Relaxed structures: MgCd4Hg3S8

In MgCd4Hg3S8, every S atom was replaced by Se or Te. Each began in the structure of MgCd4Hg3S8, and the atoms and the lattice relaxed within its symmetry.

MgCd4Hg3S8 (P3m1), relaxed in PBEsol (our DFT code):
{"group": "P3m1", "cell": {"a": 4.126, "c": 26.78}, "sites": [["Cd", "1a", 0, 0, 0.6254], ["Cd", "1a", 0, 0, 0.8757], ["Cd", "1c", "2/3", "1/3", 0.5002], ["Cd", "1c", "2/3", "1/3", 0.7506], ["Hg", "1a", 0, 0, 0.3744], ["Hg", "1c", "2/3", "1/3", 0.003], ["Hg", "1c", "2/3", "1/3", 0.2471], ["Mg", "1a", 0, 0, 0.1232], ["S", "1a", 0, 0, 0.215], ["S", "1a", 0, 0, 0.4695], ["S", "1a", 0, 0, 0.7199], ["S", "1a", 0, 0, 0.9702], ["S", "1c", "2/3", "1/3", 0.098], ["S", "1c", "2/3", "1/3", 0.3421], ["S", "1c", "2/3", "1/3", 0.5947], ["S", "1c", "2/3", "1/3", 0.8451]]}

MgCd4Hg3S8 (P3m1), relaxed in N12 (VASP):
{"group": "P3m1", "cell": {"a": 4.13, "c": 26.839}, "sites": [["Cd", "1a", 0, 0, 0.625], ["Cd", "1a", 0, 0, 0.8757], ["Cd", "1c", "2/3", "1/3", 0.5], ["Cd", "1c", "2/3", "1/3", 0.7503], ["Hg", "1a", 0, 0, 0.3744], ["Hg", "1c", "2/3", "1/3", 0.0043], ["Hg", "1c", "2/3", "1/3", 0.2469], ["Mg", "1a", 0, 0, 0.1237], ["S", "1a", 0, 0, 0.2142], ["S", "1a", 0, 0, 0.4695], ["S", "1a", 0, 0, 0.7193], ["S", "1a", 0, 0, 0.9704], ["S", "1c", "2/3", "1/3", 0.0996], ["S", "1c", "2/3", "1/3", 0.3419], ["S", "1c", "2/3", "1/3", 0.5942], ["S", "1c", "2/3", "1/3", 0.8447]]}

MgCd4Hg3S8 (P3m1), relaxed in r2SCAN+D3(BJ) (our DFT code):
{"group": "P3m1", "cell": {"a": 4.136, "c": 26.901}, "sites": [["Cd", "1a", 0, 0, 0.6255], ["Cd", "1a", 0, 0, 0.876], ["Cd", "1c", "2/3", "1/3", 0.5001], ["Cd", "1c", "2/3", "1/3", 0.7508], ["Hg", "1a", 0, 0, 0.3743], ["Hg", "1c", "2/3", "1/3", 0.0037], ["Hg", "1c", "2/3", "1/3", 0.2469], ["Mg", "1a", 0, 0, 0.1232], ["S", "1a", 0, 0, 0.2141], ["S", "1a", 0, 0, 0.4693], ["S", "1a", 0, 0, 0.7198], ["S", "1a", 0, 0, 0.9704], ["S", "1c", "2/3", "1/3", 0.0986], ["S", "1c", "2/3", "1/3", 0.3417], ["S", "1c", "2/3", "1/3", 0.5945], ["S", "1c", "2/3", "1/3", 0.8451]]}

MgCd4Hg3Se8 (P3m1), relaxed in PBEsol (our DFT code):
{"group": "P3m1", "cell": {"a": 4.308, "c": 28.04}, "sites": [["Cd", "1a", 0, 0, 0.6257], ["Cd", "1a", 0, 0, 0.8756], ["Cd", "1c", "2/3", "1/3", 0.5005], ["Cd", "1c", "2/3", "1/3", 0.7507], ["Hg", "1a", 0, 0, 0.3748], ["Hg", "1c", "2/3", "1/3", 0.0024], ["Hg", "1c", "2/3", "1/3", 0.2476], ["Mg", "1a", 0, 0, 0.1229], ["Se", "1a", 0, 0, 0.2155], ["Se", "1a", 0, 0, 0.4695], ["Se", "1a", 0, 0, 0.7198], ["Se", "1a", 0, 0, 0.9699], ["Se", "1c", "2/3", "1/3", 0.0973], ["Se", "1c", "2/3", "1/3", 0.3423], ["Se", "1c", "2/3", "1/3", 0.5946], ["Se", "1c", "2/3", "1/3", 0.8449]]}

MgCd4Hg3Se8 (P3m1), relaxed in N12 (VASP):
{"group": "P3m1", "cell": {"a": 4.327, "c": 28.185}, "sites": [["Cd", "1a", 0, 0, 0.6256], ["Cd", "1a", 0, 0, 0.8755], ["Cd", "1c", "2/3", "1/3", 0.5008], ["Cd", "1c", "2/3", "1/3", 0.7508], ["Hg", "1a", 0, 0, 0.3748], ["Hg", "1c", "2/3", "1/3", 0.0029], ["Hg", "1c", "2/3", "1/3", 0.2469], ["Mg", "1a", 0, 0, 0.1231], ["Se", "1a", 0, 0, 0.2144], ["Se", "1a", 0, 0, 0.4699], ["Se", "1a", 0, 0, 0.7197], ["Se", "1a", 0, 0, 0.9697], ["Se", "1c", "2/3", "1/3", 0.098], ["Se", "1c", "2/3", "1/3", 0.3418], ["Se", "1c", "2/3", "1/3", 0.5949], ["Se", "1c", "2/3", "1/3", 0.8449]]}

MgCd4Hg3Te8 (P3m1), relaxed in PBEsol (our DFT code):
{"group": "P3m1", "cell": {"a": 4.589, "c": 30.017}, "sites": [["Cd", "1a", 0, 0, 0.6254], ["Cd", "1a", 0, 0, 0.8755], ["Cd", "1c", "2/3", "1/3", 0.5003], ["Cd", "1c", "2/3", "1/3", 0.7505], ["Hg", "1a", 0, 0, 0.375], ["Hg", "1c", "2/3", "1/3", 0.0012], ["Hg", "1c", "2/3", "1/3", 0.2495], ["Mg", "1a", 0, 0, 0.1241], ["Te", "1a", 0, 0, 0.2176], ["Te", "1a", 0, 0, 0.4691], ["Te", "1a", 0, 0, 0.7193], ["Te", "1a", 0, 0, 0.9693], ["Te", "1c", "2/3", "1/3", 0.0953], ["Te", "1c", "2/3", "1/3", 0.3434], ["Te", "1c", "2/3", "1/3", 0.5942], ["Te", "1c", "2/3", "1/3", 0.8443]]}

MgCd4Hg3Te8 (P3m1), relaxed in N12 (VASP):
{"group": "P3m1", "cell": {"a": 4.613, "c": 30.185}, "sites": [["Cd", "1a", 0, 0, 0.6254], ["Cd", "1a", 0, 0, 0.8754], ["Cd", "1c", "2/3", "1/3", 0.5004], ["Cd", "1c", "2/3", "1/3", 0.7504], ["Hg", "1a", 0, 0, 0.3752], ["Hg", "1c", "2/3", "1/3", 0.0017], ["Hg", "1c", "2/3", "1/3", 0.2489], ["Mg", "1a", 0, 0, 0.1243], ["Te", "1a", 0, 0, 0.2168], ["Te", "1a", 0, 0, 0.4695], ["Te", "1a", 0, 0, 0.7192], ["Te", "1a", 0, 0, 0.9693], ["Te", "1c", "2/3", "1/3", 0.0962], ["Te", "1c", "2/3", "1/3", 0.343], ["Te", "1c", "2/3", "1/3", 0.5942], ["Te", "1c", "2/3", "1/3", 0.8442]]}

MgCd4Hg3Te8 (P3m1), relaxed in r2SCAN+D3(BJ) (our DFT code):
{"group": "P3m1", "cell": {"a": 4.602, "c": 30.143}, "sites": [["Cd", "1a", 0, 0, 0.6254], ["Cd", "1a", 0, 0, 0.8759], ["Cd", "1c", "2/3", "1/3", 0.5001], ["Cd", "1c", "2/3", "1/3", 0.7507], ["Hg", "1a", 0, 0, 0.3747], ["Hg", "1c", "2/3", "1/3", 0.002], ["Hg", "1c", "2/3", "1/3", 0.2491], ["Mg", "1a", 0, 0, 0.1241], ["Te", "1a", 0, 0, 0.2168], ["Te", "1a", 0, 0, 0.4687], ["Te", "1a", 0, 0, 0.7192], ["Te", "1a", 0, 0, 0.9697], ["Te", "1c", "2/3", "1/3", 0.0961], ["Te", "1c", "2/3", "1/3", 0.3429], ["Te", "1c", "2/3", "1/3", 0.5939], ["Te", "1c", "2/3", "1/3", 0.8445]]}

MgCd4Hg3Se8 (P3m1), held on the lattice of MgCd4Hg3S8, relaxed in r2SCAN (our DFT code):
{"group": "P3m1", "cell": {"a": 4.159, "c": 27.032}, "sites": [["Cd", "1a", 0, 0, 0.6256], ["Cd", "1a", 0, 0, 0.8763], ["Cd", "1c", "2/3", "1/3", 0.5002], ["Cd", "1c", "2/3", "1/3", 0.751], ["Hg", "1a", 0, 0, 0.3744], ["Hg", "1c", "2/3", "1/3", 0.0044], ["Hg", "1c", "2/3", "1/3", 0.2467], ["Mg", "1a", 0, 0, 0.1218], ["Se", "1a", 0, 0, 0.2132], ["Se", "1a", 0, 0, 0.4693], ["Se", "1a", 0, 0, 0.7199], ["Se", "1a", 0, 0, 0.9706], ["Se", "1c", "2/3", "1/3", 0.0994], ["Se", "1c", "2/3", "1/3", 0.3414], ["Se", "1c", "2/3", "1/3", 0.5945], ["Se", "1c", "2/3", "1/3", 0.8453]]}

MgCd4Hg3Se8 (P3m1), held on the lattice of MgCd4Hg3S8, relaxed in PBEsol (our DFT code):
{"group": "P3m1", "cell": {"a": 4.126, "c": 26.78}, "sites": [["Cd", "1a", 0, 0, 0.6257], ["Cd", "1a", 0, 0, 0.8761], ["Cd", "1c", "2/3", "1/3", 0.5003], ["Cd", "1c", "2/3", "1/3", 0.751], ["Hg", "1a", 0, 0, 0.3744], ["Hg", "1c", "2/3", "1/3", 0.0042], ["Hg", "1c", "2/3", "1/3", 0.2466], ["Mg", "1a", 0, 0, 0.1215], ["Se", "1a", 0, 0, 0.2135], ["Se", "1a", 0, 0, 0.4695], ["Se", "1a", 0, 0, 0.72], ["Se", "1a", 0, 0, 0.9705], ["Se", "1c", "2/3", "1/3", 0.0993], ["Se", "1c", "2/3", "1/3", 0.3415], ["Se", "1c", "2/3", "1/3", 0.5947], ["Se", "1c", "2/3", "1/3", 0.8454]]}

MgCd4Hg3Se8 (P3m1), held on the lattice of MgCd4Hg3S8, relaxed in N12 (VASP):
{"group": "P3m1", "cell": {"a": 4.13, "c": 26.839}, "sites": [["Cd", "1a", 0, 0, 0.6259], ["Cd", "1a", 0, 0, 0.8764], ["Cd", "1c", "2/3", "1/3", 0.5005], ["Cd", "1c", "2/3", "1/3", 0.7512], ["Hg", "1a", 0, 0, 0.3743], ["Hg", "1c", "2/3", "1/3", 0.0052], ["Hg", "1c", "2/3", "1/3", 0.2458], ["Mg", "1a", 0, 0, 0.1209], ["Se", "1a", 0, 0, 0.2121], ["Se", "1a", 0, 0, 0.4694], ["Se", "1a", 0, 0, 0.7202], ["Se", "1a", 0, 0, 0.9707], ["Se", "1c", "2/3", "1/3", 0.1004], ["Se", "1c", "2/3", "1/3", 0.3407], ["Se", "1c", "2/3", "1/3", 0.5949], ["Se", "1c", "2/3", "1/3", 0.8455]]}
